Crystal record: MnZnP4 (P21/c)

The starting structure is that of ZnP2 (P21/c), with the Zn on one of its sites replaced by Mn.

Method
VASP relaxed the atoms and the lattice in PBE, with PBE PAW potentials (P, Mn_pv, Zn), a 520 eV cutoff, Gaussian smearing of 0.1 eV and 3×4×4 k-points along the computed cell's own vectors. The spins are collinear and spin–orbit coupling is left out, so no moment has an orbital part. An atom's moment is the part within a sphere round it, so the atoms' moments needn't add up to the cell's. In a test, such moments on V to Ni lay typically 0.2 to 0.4 μB from measured ordered moments. In a test, a search of spin orders like the one below ended with antiparallel spins for three in four known antiferromagnets, and with parallel ones for seven in eight ferromagnets.

Computing times, on virtual CPUs of a shared Intel Xeon server
Method | k-points | Work | Runs | Total CPU time
PBE (VASP) | 3×4×4 | 1 cell of 24 atoms, relaxed | 9 | 8.1 h
A total includes any relaxation, mostly from another method's geometry, and further runs for band edges, spin states, other properties or references, whose cells and meshes can differ.

The PBE formation energy is against the pure elements, each relaxed by the same method, and has no fitted corrections. In a test on known compounds, such values lay typically 0.05 eV per atom from measured enthalpies, and over 0.18 in one case of ten. It doesn't show whether the crystal is stable against other compounds.

Results
Net spin moment of the 24-atom cell: PBE gives 0.00 μB
Formation energy: PBE gives −0.137 eV/atom
Volume: PBE gives 20.47 Å³ per atom

In PBE the state given has antiparallel spins that cancel, and a gap at the computed k-points. Its spins started with sizes of 4 μB on Mn. The crystal was first relaxed from a start with parallel spins, and two other patterns of signs were then tried at that geometry. The lower lay 117 meV per atom of Mn below the first state, so it was relaxed in its turn and is the one given. The first had parallel spins, with a net moment of 19.75 μB for this cell. An order that wasn't tried may lie lower. The relaxation kept the symmetry of the atoms and their starting spins. Any distortions of under 0.02 Å were then averaged out.

Structure
The crystal is monoclinic (P21/c). Its 24-atom cell in JSON:
{"lattice_angstrom": [[8.9641, 0.0, 0.0004], [0.0, 7.3245, 0.0], [-1.6396, 0.0, 7.4819]], "species": ["P", "P", "P", "P", "P", "P", "P", "P", "P", "P", "P", "P", "P", "P", "P", "P", "Mn", "Mn", "Mn", "Mn", "Zn", "Zn", "Zn", "Zn"], "fractional": [[0.0762, 0.2445, 0.8951], [0.9238, 0.7445, 0.6049], [0.9238, 0.7555, 0.1049], [0.0762, 0.2555, 0.3951], [0.2398, 0.0166, 0.9263], [0.7602, 0.5166, 0.5737], [0.7602, 0.9834, 0.0737], [0.2398, 0.4834, 0.4263], [0.3698, 0.4308, 0.2142], [0.6302, 0.9308, 0.2858], [0.6302, 0.5692, 0.7858], [0.3698, 0.0692, 0.7142], [0.2327, 0.0189, 0.4396], [0.7673, 0.5189, 0.0604], [0.7673, 0.9811, 0.5604], [0.2327, 0.4811, 0.9396], [0.3935, 0.4039, 0.7239], [0.6065, 0.9039, 0.7761], [0.6065, 0.5961, 0.2761], [0.3935, 0.0961, 0.2239], [0.0804, 0.7534, 0.8938], [0.9196, 0.2534, 0.6062], [0.9196, 0.2466, 0.1062], [0.0804, 0.7466, 0.3938]]}

Spin moments in μB, in the same order of atoms:
PBE: 0.00 0.00 0.00 0.00 0.01 −0.01 0.01 −0.01 0.01 −0.01 0.01 −0.01 0.00 0.00 0.00 0.00 3.94 −3.94 3.94 −3.94 0.00 0.00 0.00 0.00